Computed properties of Ge2BiSbTe2Se3 (Cm)

Ge2BiSbTe2Se3 was derived from Ge2BiSbTe5 (Cm; itself made from Ge2Sb2Te5 by substitution) by replacing 60% of the Te by Se in an ordered pattern.

We optimised the atoms and lattice with plane-wave PBE in VASP, keeping the symmetry. For comparison we relaxed it with the machine-learned potential MACE-MPA-0.

Computing times, on virtual CPUs of a shared server
Method | k-points | One run
PBE (VASP) | 5×5×4 | 4.2 min on 2 CPUs
mBJ (VASP) | 5×5×4 | 5 min on 2 CPUs
HSEsol (VASP) | 3×3×2 | 3.1 min on 4 CPUs
MACE-MPA-0 | n/a | under 1 s on 1 CPU
One run is the wall time to compute the 9-atom cell from scratch, at fixed geometry with those k-points, plus any analysis of its bands, orbitals and charges, which differs between methods.

Formation energy (eV/atom): PBE gives −0.179, MACE-MPA-0 gives −0.193
Volume per atom (Å³): PBE gives 30.14, MACE-MPA-0 gives 30.24

It has no band gap in PBE.

At 0 K, MACE-MPA-0 finds it unstable, with imaginary vibration at the zone centre (down to 68i cm⁻¹).

The crystal is monoclinic (Cm). Its primitive cell in POSCAR format:
Ge2BiSbTe2Se3
1.0
6.7429 -2.9731 -0.0752
6.7429 2.9731 -0.0752
-6.8066 0 6.8419
Ge Sb Se Te Bi
2 1 3 2 1
Direct
0.5164 0.5164 0.0481
0.2803 0.2803 0.2116
0.116 0.116 0.4385
0.3817 0.3817 0.567
0.2022 0.2022 0.7825
0.6056 0.6056 0.3857
0.9933 0.9933 0.9934
0.7876 0.7876 0.1728
0.917 0.917 0.6004

Ge has 3 Se at 2.54 to 3.58 and 3 Te at 2.79 to 3.01 Å; Bi has 4 Se at 2.87 to 3.09 and 2 Te at 3.13 to 3.14 Å; Sb has 4 Se at 2.62 to 3.00 and 2 Te at 3.16 to 3.32 Å.